Relaxed structures: SnPt2Se6

Biaxial strain was applied to SnPt2Se6 in the (0001) plane. Positive strain is tensile. Indices refer to the conventional cell of the ordered crystal (P-3m1). The atoms and the rest of the lattice relaxed, so that the only stress is the imposed one.

SnPt2Se6 (P-3m1), relaxed in rVV10:
{"group": "P-3m1", "cell": {"a": 3.861, "c": 16.334}, "sites": [["Pt", "2c", 0, 0, 0.3449], ["Se", "2d", "1/3", "2/3", 0.1005], ["Se", "2d", "1/3", "2/3", 0.4239], ["Se", "2d", "1/3", "2/3", 0.735], ["Sn", "1a", 0, 0, 0]]}

SnPt2Se6 (P-3m1), relaxed in r2SCAN+D3(BJ)+SOC:
{"group": "P-3m1", "cell": {"a": 3.754, "c": 16.828}, "sites": [["Pt", "2c", 0, 0, 0.3467], ["Se", "2d", "1/3", "2/3", 0.095], ["Se", "2d", "1/3", "2/3", 0.4225], ["Se", "2d", "1/3", "2/3", 0.73], ["Sn", "1a", 0, 0, 0]]}

SnPt2Se6 (P-3m1), relaxed in HSE06+D3(BJ):
{"group": "P-3m1", "cell": {"a": 3.73, "c": 15.704}, "sites": [["Pt", "2c", 0, 0, 0.3483], ["Se", "2d", "1/3", "2/3", 0.1008], ["Se", "2d", "1/3", "2/3", 0.428], ["Se", "2d", "1/3", "2/3", 0.7325], ["Sn", "1a", 0, 0, 0]]}

SnPt2Se6 (P-3m1), +0.5% biaxial strain in the (0001) plane, relaxed in r2SCAN+D3(BJ):
{"group": "P-3m1", "cell": {"a": 3.775, "c": 16.637}, "sites": [["Pt", "2c", 0, 0, 0.3473], ["Se", "2d", "1/3", "2/3", 0.0957], ["Se", "2d", "1/3", "2/3", 0.4232], ["Se", "2d", "1/3", "2/3", 0.7296], ["Sn", "1a", 0, 0, 0]]}

SnPt2Se6 (P-3m1), +0.5% biaxial strain in the (0001) plane, relaxed in rVV10:
{"group": "P-3m1", "cell": {"a": 3.88, "c": 16.204}, "sites": [["Pt", "2c", 0, 0, 0.3448], ["Se", "2d", "1/3", "2/3", 0.1009], ["Se", "2d", "1/3", "2/3", 0.4239], ["Se", "2d", "1/3", "2/3", 0.7351], ["Sn", "1a", 0, 0, 0]]}

SnPt2Se6 (P-3m1), +0.5% biaxial strain in the (0001) plane, relaxed in r2SCAN+D3(BJ)+SOC:
{"group": "P-3m1", "cell": {"a": 3.773, "c": 16.685}, "sites": [["Pt", "2c", 0, 0, 0.3471], ["Se", "2d", "1/3", "2/3", 0.0955], ["Se", "2d", "1/3", "2/3", 0.423], ["Se", "2d", "1/3", "2/3", 0.7297], ["Sn", "1a", 0, 0, 0]]}

SnPt2Se6 (P-3m1), +0.5% biaxial strain in the (0001) plane, relaxed in HSE06+D3(BJ):
{"group": "P-3m1", "cell": {"a": 3.749, "c": 15.576}, "sites": [["Pt", "2c", 0, 0, 0.3482], ["Se", "2d", "1/3", "2/3", 0.1012], ["Se", "2d", "1/3", "2/3", 0.4279], ["Se", "2d", "1/3", "2/3", 0.7325], ["Sn", "1a", 0, 0, 0]]}

SnPt2Se6 (P-3m1), +1% biaxial strain in the (0001) plane, relaxed in rVV10:
{"group": "P-3m1", "cell": {"a": 3.899, "c": 16.078}, "sites": [["Pt", "2c", 0, 0, 0.3447], ["Se", "2d", "1/3", "2/3", 0.1014], ["Se", "2d", "1/3", "2/3", 0.4238], ["Se", "2d", "1/3", "2/3", 0.7353], ["Sn", "1a", 0, 0, 0]]}

SnPt2Se6 (P-3m1), +1% biaxial strain in the (0001) plane, relaxed in r2SCAN+D3(BJ)+SOC:
{"group": "P-3m1", "cell": {"a": 3.791, "c": 16.545}, "sites": [["Pt", "2c", 0, 0, 0.3473], ["Se", "2d", "1/3", "2/3", 0.096], ["Se", "2d", "1/3", "2/3", 0.4233], ["Se", "2d", "1/3", "2/3", 0.7295], ["Sn", "1a", 0, 0, 0]]}

SnPt2Se6 (P-3m1), +1% biaxial strain in the (0001) plane, relaxed in HSE06+D3(BJ):
{"group": "P-3m1", "cell": {"a": 3.768, "c": 15.452}, "sites": [["Pt", "2c", 0, 0, 0.3481], ["Se", "2d", "1/3", "2/3", 0.1015], ["Se", "2d", "1/3", "2/3", 0.4278], ["Se", "2d", "1/3", "2/3", 0.7326], ["Sn", "1a", 0, 0, 0]]}

SnPt2Se6 (P-3m1), +1.5% biaxial strain in the (0001) plane, relaxed in r2SCAN+D3(BJ):
{"group": "P-3m1", "cell": {"a": 3.813, "c": 16.362}, "sites": [["Pt", "2c", 0, 0, 0.3476], ["Se", "2d", "1/3", "2/3", 0.0966], ["Se", "2d", "1/3", "2/3", 0.4236], ["Se", "2d", "1/3", "2/3", 0.7294], ["Sn", "1a", 0, 0, 0]]}

SnPt2Se6 (P-3m1), +1.5% biaxial strain in the (0001) plane, relaxed in rVV10:
{"group": "P-3m1", "cell": {"a": 3.919, "c": 15.953}, "sites": [["Pt", "2c", 0, 0, 0.3445], ["Se", "2d", "1/3", "2/3", 0.1018], ["Se", "2d", "1/3", "2/3", 0.4237], ["Se", "2d", "1/3", "2/3", 0.7355], ["Sn", "1a", 0, 0, 0]]}

SnPt2Se6 (P-3m1), +1.5% biaxial strain in the (0001) plane, relaxed in r2SCAN+D3(BJ)+SOC:
{"group": "P-3m1", "cell": {"a": 3.81, "c": 16.407}, "sites": [["Pt", "2c", 0, 0, 0.3475], ["Se", "2d", "1/3", "2/3", 0.0964], ["Se", "2d", "1/3", "2/3", 0.4235], ["Se", "2d", "1/3", "2/3", 0.7294], ["Sn", "1a", 0, 0, 0]]}

SnPt2Se6 (P-3m1), +1.5% biaxial strain in the (0001) plane, relaxed in HSE06+D3(BJ):
{"group": "P-3m1", "cell": {"a": 3.786, "c": 15.329}, "sites": [["Pt", "2c", 0, 0, 0.3479], ["Se", "2d", "1/3", "2/3", 0.1019], ["Se", "2d", "1/3", "2/3", 0.4277], ["Se", "2d", "1/3", "2/3", 0.7328], ["Sn", "1a", 0, 0, 0]]}

SnPt2Se6 (P-3m1), +1.5% biaxial strain in the (0001) plane, other dimensions held, relaxed in r2SCAN+D3(BJ):
{"group": "P-3m1", "cell": {"a": 3.813, "c": 16.759}, "sites": [["Pt", "2c", 0, 0, 0.3481], ["Se", "2d", "1/3", "2/3", 0.0945], ["Se", "2d", "1/3", "2/3", 0.4226], ["Se", "2d", "1/3", "2/3", 0.7273], ["Sn", "1a", 0, 0, 0]]}

SnPt2Se6 (P-3m1), +1.5% biaxial strain in the (0001) plane, other dimensions held, relaxed in rVV10:
{"group": "P-3m1", "cell": {"a": 3.919, "c": 16.333}, "sites": [["Pt", "2c", 0, 0, 0.3453], ["Se", "2d", "1/3", "2/3", 0.0998], ["Se", "2d", "1/3", "2/3", 0.4229], ["Se", "2d", "1/3", "2/3", 0.7332], ["Sn", "1a", 0, 0, 0]]}

SnPt2Se6 (P-3m1), +1.5% biaxial strain in the (0001) plane, other dimensions held, relaxed in r2SCAN+D3(BJ)+SOC:
{"group": "P-3m1", "cell": {"a": 3.81, "c": 16.831}, "sites": [["Pt", "2c", 0, 0, 0.3479], ["Se", "2d", "1/3", "2/3", 0.0942], ["Se", "2d", "1/3", "2/3", 0.4223], ["Se", "2d", "1/3", "2/3", 0.7273], ["Sn", "1a", 0, 0, 0]]}

SnPt2Se6 (P-3m1), +1.5% biaxial strain in the (0001) plane, other dimensions held, relaxed in HSE06+D3(BJ):
{"group": "P-3m1", "cell": {"a": 3.786, "c": 15.698}, "sites": [["Pt", "2c", 0, 0, 0.3491], ["Se", "2d", "1/3", "2/3", 0.0999], ["Se", "2d", "1/3", "2/3", 0.4273], ["Se", "2d", "1/3", "2/3", 0.7301], ["Sn", "1a", 0, 0, 0]]}
